Relaxed structures: Sr4Te3S

In Sr4Te3S, every Sr atom was replaced by Ca, Cd or Ba. Each began in the structure of Sr4Te3S, and the atoms and the lattice relaxed within its symmetry.

Sr4Te3S (Pm-3m), relaxed in SCAN (VASP):
{"group": "Pm-3m", "cell": {"a": 6.564}, "sites": [["S", "1b", 0.5, 0.5, 0.5], ["Sr", "1a", 0, 0, 0], ["Sr", "3c", 0, 0.5, 0.5], ["Te", "3d", 0, 0, 0.5]]}

Sr4Te3S (Pm-3m), relaxed in optB88-vdW (CP2K):
{"group": "Pm-3m", "cell": {"a": 6.542}, "sites": [["S", "1b", 0.5, 0.5, 0.5], ["Sr", "1a", 0, 0, 0], ["Sr", "3c", 0, 0.5, 0.5], ["Te", "3d", 0, 0, 0.5]]}

Ca4Te3S (Pm-3m), relaxed in r2SCAN (VASP):
{"group": "Pm-3m", "cell": {"a": 6.246}, "sites": [["Ca", "1a", 0, 0, 0], ["Ca", "3c", 0, 0.5, 0.5], ["S", "1b", 0.5, 0.5, 0.5], ["Te", "3d", 0, 0, 0.5]]}

Ca4Te3S (Pm-3m), relaxed in optB88-vdW (CP2K):
{"group": "Pm-3m", "cell": {"a": 6.219}, "sites": [["Ca", "1a", 0, 0, 0], ["Ca", "3c", 0, 0.5, 0.5], ["S", "1b", 0.5, 0.5, 0.5], ["Te", "3d", 0, 0, 0.5]]}

Cd4Te3S (Pm-3m), unstable to distortion according to a learned potential, relaxed in PBEsol (Quantum ESPRESSO):
{"group": "Pm-3m", "cell": {"a": 5.88}, "sites": [["Cd", "1a", 0, 0, 0], ["Cd", "3c", 0, 0.5, 0.5], ["S", "1b", 0.5, 0.5, 0.5], ["Te", "3d", 0, 0, 0.5]]}

Cd4Te3S (Pm-3m), unstable to distortion according to a learned potential, relaxed in SCAN (VASP):
{"group": "Pm-3m", "cell": {"a": 5.923}, "sites": [["Cd", "1a", 0, 0, 0], ["Cd", "3c", 0, 0.5, 0.5], ["S", "1b", 0.5, 0.5, 0.5], ["Te", "3d", 0, 0, 0.5]]}

Cd4Te3S (Pm-3m), unstable to distortion according to a learned potential, relaxed in optB88-vdW (CP2K):
{"group": "Pm-3m", "cell": {"a": 6.028}, "sites": [["Cd", "1a", 0, 0, 0], ["Cd", "3c", 0, 0.5, 0.5], ["S", "1b", 0.5, 0.5, 0.5], ["Te", "3d", 0, 0, 0.5]]}

Ba4Te3S (Pm-3m), relaxed in SCAN (VASP):
{"group": "Pm-3m", "cell": {"a": 6.918}, "sites": [["Ba", "1a", 0, 0, 0], ["Ba", "3c", 0, 0.5, 0.5], ["S", "1b", 0.5, 0.5, 0.5], ["Te", "3d", 0, 0, 0.5]]}

Ba4Te3S (Pm-3m), relaxed in optB88-vdW (CP2K):
{"group": "Pm-3m", "cell": {"a": 6.921}, "sites": [["Ba", "1a", 0, 0, 0], ["Ba", "3c", 0, 0.5, 0.5], ["S", "1b", 0.5, 0.5, 0.5], ["Te", "3d", 0, 0, 0.5]]}

Ca4Te3S (Pm-3m), held on the lattice of Sr4Te3S, relaxed in r2SCAN (VASP):
{"group": "Pm-3m", "cell": {"a": 6.572}, "sites": [["Ca", "1a", 0, 0, 0], ["Ca", "3c", 0, 0.5, 0.5], ["S", "1b", 0.5, 0.5, 0.5], ["Te", "3d", 0, 0, 0.5]]}

Ca4Te3S (Pm-3m), held on the lattice of Sr4Te3S, relaxed in PBEsol (Quantum ESPRESSO):
{"group": "Pm-3m", "cell": {"a": 6.474}, "sites": [["Ca", "1a", 0, 0, 0], ["Ca", "3c", 0, 0.5, 0.5], ["S", "1b", 0.5, 0.5, 0.5], ["Te", "3d", 0, 0, 0.5]]}

Ca4Te3S (Pm-3m), held on the lattice of Sr4Te3S, relaxed in SCAN (VASP):
{"group": "Pm-3m", "cell": {"a": 6.564}, "sites": [["Ca", "1a", 0, 0, 0], ["Ca", "3c", 0, 0.5, 0.5], ["S", "1b", 0.5, 0.5, 0.5], ["Te", "3d", 0, 0, 0.5]]}

Ca4Te3S (Pm-3m), held on the lattice of Sr4Te3S, relaxed in optB88-vdW (CP2K):
{"group": "Pm-3m", "cell": {"a": 6.543}, "sites": [["Ca", "1a", 0, 0, 0], ["Ca", "3c", 0, 0.5, 0.5], ["S", "1b", 0.5, 0.5, 0.5], ["Te", "3d", 0, 0, 0.5]]}
